Relaxed structures: Ga4P3N

Biaxial strain was applied to Ga4P3N in the (010) plane. Positive strain is tensile. Indices refer to the conventional cell of the ordered crystal (Cm). The atoms and the rest of the lattice relaxed, so that the only stress is the imposed one.

Ga4P3N (Cm), relaxed in rSCAN (GPAW):
{"group": "Cm", "cell": {"a": 13.767, "b": 3.708, "c": 6.406, "beta": 117.72}, "sites": [["Ga", "2a", 0.2491, 0, 0.9187], ["Ga", "2a", 0.2699, 0.5, 0.4324], ["Ga", "2a", 0.4856, 0, 0.7912], ["Ga", "2a", 0.4973, 0.5, 0.3627], ["N", "2a", 0.437, 0.5, 0.599], ["P", "2a", 0.1794, 0.5, 0.0138], ["P", "2a", 0.1935, 0, 0.5221], ["P", "2a", 0.4382, 0, 0.1101]]}

Ga4P3N (Cm), -1.2% biaxial strain in the (010) plane, relaxed in PBE (VASP):
{"group": "Cm", "cell": {"a": 13.659, "b": 3.761, "c": 6.364, "beta": 117.69}, "sites": [["Ga", "2a", 0.2486, 0, 0.9184], ["Ga", "2a", 0.2695, 0.5, 0.4324], ["Ga", "2a", 0.4853, 0, 0.792], ["Ga", "2a", 0.4971, 0.5, 0.3625], ["N", "2a", 0.4368, 0.5, 0.5993], ["P", "2a", 0.18, 0.5, 0.0116], ["P", "2a", 0.1941, 0, 0.5205], ["P", "2a", 0.4386, 0, 0.1133]]}

Ga4P3N (Cm), +1.2% biaxial strain in the (010) plane, relaxed in PBE (VASP):
{"group": "Cm", "cell": {"a": 13.991, "b": 3.708, "c": 6.519, "beta": 117.69}, "sites": [["Ga", "2a", 0.2497, 0, 0.9182], ["Ga", "2a", 0.2696, 0.5, 0.4325], ["Ga", "2a", 0.4869, 0, 0.7928], ["Ga", "2a", 0.4965, 0.5, 0.3616], ["N", "2a", 0.4362, 0.5, 0.5959], ["P", "2a", 0.1806, 0.5, 0.0162], ["P", "2a", 0.193, 0, 0.5246], ["P", "2a", 0.4375, 0, 0.1082]]}

Ga4P3N (Cm), +2.4% biaxial strain in the (010) plane, relaxed in PBE (VASP):
{"group": "Cm", "cell": {"a": 14.157, "b": 3.688, "c": 6.596, "beta": 117.69}, "sites": [["Ga", "2a", 0.2501, 0, 0.9181], ["Ga", "2a", 0.2696, 0.5, 0.4327], ["Ga", "2a", 0.4874, 0, 0.7928], ["Ga", "2a", 0.4962, 0.5, 0.3611], ["N", "2a", 0.4361, 0.5, 0.5948], ["P", "2a", 0.1808, 0.5, 0.0178], ["P", "2a", 0.1928, 0, 0.5264], ["P", "2a", 0.437, 0, 0.1063]]}

Ga4P3N (Cm), +2.4% biaxial strain in the (010) plane, relaxed in rSCAN (GPAW):
{"group": "Cm", "cell": {"a": 14.097, "b": 3.658, "c": 6.56, "beta": 117.72}, "sites": [["Ga", "2a", 0.2501, 0, 0.9186], ["Ga", "2a", 0.27, 0.5, 0.4327], ["Ga", "2a", 0.4869, 0, 0.7916], ["Ga", "2a", 0.4967, 0.5, 0.3619], ["N", "2a", 0.4364, 0.5, 0.5957], ["P", "2a", 0.1799, 0.5, 0.0177], ["P", "2a", 0.1928, 0, 0.5261], ["P", "2a", 0.4372, 0, 0.1057]]}

Ga4P3N (Cm), +2.4% biaxial strain in the (010) plane, other dimensions held, relaxed in PBE (VASP):
{"group": "Cm", "cell": {"a": 14.157, "b": 3.734, "c": 6.596, "beta": 117.69}, "sites": [["Ga", "2a", 0.2497, 0, 0.9176], ["Ga", "2a", 0.2696, 0.5, 0.4329], ["Ga", "2a", 0.4874, 0, 0.7935], ["Ga", "2a", 0.4959, 0.5, 0.361], ["N", "2a", 0.436, 0.5, 0.5951], ["P", "2a", 0.1812, 0.5, 0.0166], ["P", "2a", 0.1931, 0, 0.5252], ["P", "2a", 0.4371, 0, 0.108]]}
